Relaxed structures: ScPd2In

In ScPd2In, one Pd atom in 16 was replaced by Ni, Pt or Au. All runs used one cell of 32 atoms, in which the atoms and the lattice relaxed.

ScPd2In (Fm-3m), relaxed in optPBE-vdW (VASP):
{"group": "Fm-3m", "cell": {"a": 6.602}, "sites": [["In", "4b", 0, 0, 0.5], ["Pd", "8c", 0.25, 0.25, 0.25], ["Sc", "4a", 0, 0, 0]]}

ScPd2In (Fm-3m), relaxed in HSE06 (our DFT code):
{"group": "Fm-3m", "cell": {"a": 6.544}, "sites": [["In", "4b", 0, 0, 0.5], ["Pd", "8c", 0.25, 0.25, 0.25], ["Sc", "4a", 0, 0, 0]]}

Ni substituting for Pd in ScPd2In (Fm-3m), 1 in 16, relaxed in r2SCAN (our DFT code):
{"group": "F-43m", "cell": {"a": 13.032}, "sites": [["In", "16e", 0.1225, 0.1225, 0.8775], ["In", "16e", 0.1254, 0.1254, 0.3746], ["Ni", "4a", 0, 0, 0], ["Pd", "4b", 0, 0, 0.5], ["Pd", "4c", 0.25, 0.25, 0.25], ["Pd", "4d", 0.25, 0.25, 0.75], ["Pd", "24f", 0, 0, 0.2504], ["Pd", "24g", 0.0007, 0.25, 0.75], ["Sc", "16e", 0.1232, 0.1232, 0.1232], ["Sc", "16e", 0.1254, 0.1254, 0.6254]]}

Ni substituting for Pd in ScPd2In (Fm-3m), 1 in 16, relaxed in PBEsol (our DFT code):
{"group": "F-43m", "cell": {"a": 12.938}, "sites": [["In", "16e", 0.1226, 0.1226, 0.8774], ["In", "16e", 0.1254, 0.1254, 0.3746], ["Ni", "4a", 0, 0, 0], ["Pd", "4b", 0, 0, 0.5], ["Pd", "4c", 0.25, 0.25, 0.25], ["Pd", "4d", 0.25, 0.25, 0.75], ["Pd", "24f", 0, 0, 0.2507], ["Pd", "24g", 0.0007, 0.25, 0.75], ["Sc", "16e", 0.1232, 0.1232, 0.1232], ["Sc", "16e", 0.1254, 0.1254, 0.6254]]}

Ni substituting for Pd in ScPd2In (Fm-3m), 1 in 16, relaxed in optPBE-vdW (VASP):
{"group": "F-43m", "cell": {"a": 13.17}, "sites": [["In", "16e", 0.1225, 0.1225, 0.8775], ["In", "16e", 0.1254, 0.1254, 0.3746], ["Ni", "4a", 0, 0, 0], ["Pd", "4b", 0, 0, 0.5], ["Pd", "4c", 0.25, 0.25, 0.25], ["Pd", "4d", 0.25, 0.25, 0.75], ["Pd", "24f", 0, 0, 0.2506], ["Pd", "24g", 0.0007, 0.25, 0.75], ["Sc", "16e", 0.1232, 0.1232, 0.1232], ["Sc", "16e", 0.1254, 0.1254, 0.6254]]}

Ni substituting for Pd in ScPd2In (Fm-3m), 1 in 16, relaxed in HSE06 (our DFT code):
{"group": "F-43m", "cell": {"a": 13.055}, "sites": [["In", "16e", 0.1225, 0.1225, 0.8775], ["In", "16e", 0.1254, 0.1254, 0.3746], ["Ni", "4a", 0, 0, 0], ["Pd", "4b", 0, 0, 0.5], ["Pd", "4c", 0.25, 0.25, 0.25], ["Pd", "4d", 0.25, 0.25, 0.75], ["Pd", "24f", 0, 0, 0.2506], ["Pd", "24g", 0.0008, 0.25, 0.75], ["Sc", "16e", 0.1232, 0.1232, 0.1232], ["Sc", "16e", 0.1255, 0.1255, 0.6255]]}

Pt substituting for Pd in ScPd2In (Fm-3m), 1 in 16, relaxed in r2SCAN (our DFT code):
{"group": "F-43m", "cell": {"a": 13.067}, "sites": [["In", "16e", 0.1254, 0.1254, 0.3746], ["In", "16e", 0.1255, 0.1255, 0.8745], ["Pd", "4b", 0, 0, 0.5], ["Pd", "4c", 0.25, 0.25, 0.25], ["Pd", "4d", 0.25, 0.25, 0.75], ["Pd", "24f", 0, 0, 0.2507], ["Pd", "24g", 0.0001, 0.25, 0.25], ["Pt", "4a", 0, 0, 0], ["Sc", "16e", 0.1241, 0.1241, 0.1241], ["Sc", "16e", 0.1248, 0.1248, 0.6248]]}

Pt substituting for Pd in ScPd2In (Fm-3m), 1 in 16, relaxed in PBEsol (our DFT code):
{"group": "F-43m", "cell": {"a": 12.972}, "sites": [["In", "16e", 0.1253, 0.1253, 0.3747], ["In", "16e", 0.1256, 0.1256, 0.8744], ["Pd", "4b", 0, 0, 0.5], ["Pd", "4c", 0.25, 0.25, 0.25], ["Pd", "4d", 0.25, 0.25, 0.75], ["Pd", "24f", 0, 0, 0.2505], ["Pd", "24g", 0.0001, 0.25, 0.25], ["Pt", "4a", 0, 0, 0], ["Sc", "16e", 0.1242, 0.1242, 0.1242], ["Sc", "16e", 0.1248, 0.1248, 0.6248]]}

Pt substituting for Pd in ScPd2In (Fm-3m), 1 in 16, relaxed in optPBE-vdW (VASP):
{"group": "F-43m", "cell": {"a": 13.207}, "sites": [["In", "16e", 0.1254, 0.1254, 0.3746], ["In", "16e", 0.1256, 0.1256, 0.8744], ["Pd", "4b", 0, 0, 0.5], ["Pd", "4c", 0.25, 0.25, 0.25], ["Pd", "4d", 0.25, 0.25, 0.75], ["Pd", "24f", 0, 0, 0.251], ["Pd", "24g", 0.0002, 0.25, 0.25], ["Pt", "4a", 0, 0, 0], ["Sc", "16e", 0.1239, 0.1239, 0.1239], ["Sc", "16e", 0.1248, 0.1248, 0.6248]]}

Pt substituting for Pd in ScPd2In (Fm-3m), 1 in 16, relaxed in HSE06 (our DFT code):
{"group": "F-43m", "cell": {"a": 13.088}, "sites": [["In", "16e", 0.1253, 0.1253, 0.3747], ["In", "16e", 0.1254, 0.1254, 0.8746], ["Pd", "4b", 0, 0, 0.5], ["Pd", "4c", 0.25, 0.25, 0.25], ["Pd", "4d", 0.25, 0.25, 0.75], ["Pd", "24f", 0, 0, 0.2501], ["Pd", "24g", 0, 0.25, 0.75], ["Pt", "4a", 0, 0, 0], ["Sc", "16e", 0.1241, 0.1241, 0.1241], ["Sc", "16e", 0.1248, 0.1248, 0.6248]]}

Au substituting for Pd in ScPd2In (Fm-3m), 1 in 16, relaxed in r2SCAN (our DFT code):
{"group": "F-43m", "cell": {"a": 13.091}, "sites": [["Au", "4a", 0, 0, 0], ["In", "16e", 0.125, 0.125, 0.375], ["In", "16e", 0.1262, 0.1262, 0.8738], ["Pd", "4b", 0, 0, 0.5], ["Pd", "4c", 0.25, 0.25, 0.25], ["Pd", "4d", 0.25, 0.25, 0.75], ["Pd", "24f", 0, 0, 0.252], ["Pd", "24g", 0, 0.25, 0.25], ["Sc", "16e", 0.1247, 0.1247, 0.6247], ["Sc", "16e", 0.126, 0.126, 0.126]]}

Au substituting for Pd in ScPd2In (Fm-3m), 1 in 16, relaxed in PBEsol (our DFT code):
{"group": "F-43m", "cell": {"a": 12.995}, "sites": [["Au", "4a", 0, 0, 0], ["In", "16e", 0.125, 0.125, 0.375], ["In", "16e", 0.1262, 0.1262, 0.8738], ["Pd", "4b", 0, 0, 0.5], ["Pd", "4c", 0.25, 0.25, 0.25], ["Pd", "4d", 0.25, 0.25, 0.75], ["Pd", "24f", 0, 0, 0.2518], ["Pd", "24g", 0.0001, 0.25, 0.25], ["Sc", "16e", 0.1247, 0.1247, 0.6247], ["Sc", "16e", 0.1261, 0.1261, 0.1261]]}

Au substituting for Pd in ScPd2In (Fm-3m), 1 in 16, relaxed in optPBE-vdW (VASP):
{"group": "F-43m", "cell": {"a": 13.231}, "sites": [["Au", "4a", 0, 0, 0], ["In", "16e", 0.125, 0.125, 0.375], ["In", "16e", 0.1264, 0.1264, 0.8736], ["Pd", "4b", 0, 0, 0.5], ["Pd", "4c", 0.25, 0.25, 0.25], ["Pd", "4d", 0.25, 0.25, 0.75], ["Pd", "24f", 0, 0, 0.2519], ["Pd", "24g", 0.0002, 0.25, 0.25], ["Sc", "16e", 0.1247, 0.1247, 0.6247], ["Sc", "16e", 0.126, 0.126, 0.126]]}

Au substituting for Pd in ScPd2In (Fm-3m), 1 in 16, relaxed in HSE06 (our DFT code):
{"group": "F-43m", "cell": {"a": 13.114}, "sites": [["Au", "4a", 0, 0, 0], ["In", "16e", 0.1249, 0.1249, 0.3751], ["In", "16e", 0.1262, 0.1262, 0.8738], ["Pd", "4b", 0, 0, 0.5], ["Pd", "4c", 0.25, 0.25, 0.25], ["Pd", "4d", 0.25, 0.25, 0.75], ["Pd", "24f", 0, 0, 0.2517], ["Pd", "24g", 0, 0.25, 0.25], ["Sc", "16e", 0.1247, 0.1247, 0.6247], ["Sc", "16e", 0.1262, 0.1262, 0.1262]]}
